Rb5CuBiP (R3m)

Rb5CuBiP was derived from Rb5CuSb2 (R-3m) by replacing 50% of the Sb by Bi in an ordered pattern, then replacing Sb by P.

HSE06: hybrid DFT (VASP), gave the structure
r2SCAN: meta-GGA DFT (VASP), relaxed for itself
SevenNet-l3i5: machine-learned potential, relaxed for itself
TASK: meta-GGA DFT (VASP), at the HSE06 geometry

Computing times, on virtual CPUs of a shared Intel Xeon server
Method | k-points | One run
HSE06 (VASP) | 3×3×3 | 4 min on 12 CPUs
r2SCAN (VASP) | 5×5×5 | 5.3 min on 4 CPUs
TASK (VASP) | 5×5×5 | 9.4 min on 2 CPUs
SevenNet-l3i5 | n/a | under 1 s on 1 CPU
One run is the wall time to compute the 8-atom cell from scratch, at fixed geometry with those k-points, plus any analysis of its bands, orbitals and charges, which differs between methods. Semilocal runs correct the energies, forces and stresses of HSE06 (VASP) for a coarse k-mesh, and a single run's time leaves them out.

Spin-orbit coupling is left out of the properties listed below, though the crystal holds Bi. The formation energy's elemental references include orthorhombic P. TASK is a meta-GGA for band gaps, whose exchange depends strongly on the kinetic energy density, with LDA correlation. The HSE06 k-mesh is coarse, which can put its gap about 0.05 eV off.

Property | Method and value
Band gap (eV) | HSE06 gives 0.93, r2SCAN gives 0.83, TASK gives 2.12
Formation energy (eV/atom) | HSE06 gives −0.291, r2SCAN gives −0.369, SevenNet-l3i5 gives −0.247
Volume per atom (Å³) | HSE06 gives 38.17, r2SCAN gives 37.37, SevenNet-l3i5 gives 39.67
Bulk modulus (GPa) | SevenNet-l3i5 gives 14
Harmonic-mean electron mass (m_e) | r2SCAN gives 0.203
Harmonic-mean hole mass (m_e) | r2SCAN gives 1.26

In HSE06 the gap is indirect; the conduction edge is mainly Rb s, Cu d and Bi s.

At 0 K, SevenNet-l3i5 finds no imaginary vibration in a supercell of 32 atoms.

The crystal is trigonal (R3m). Its primitive cell in fractional coordinates:
a, b, c = 6.119, 6.119, 10.057 Å; α, β, γ = 90°, 107.71°, 120°
Cu 0.0241 0.5121 0.5362
Rb 0.9922 0.9961 0.9883
Rb 0.2723 0.1361 0.4084
Rb 0.7198 0.8599 0.5797
Rb 0.555 0.2775 0.8324
Rb 0.421 0.7105 0.1315
Bi 0.8362 0.4181 0.2543
P 0.1794 0.5897 0.7691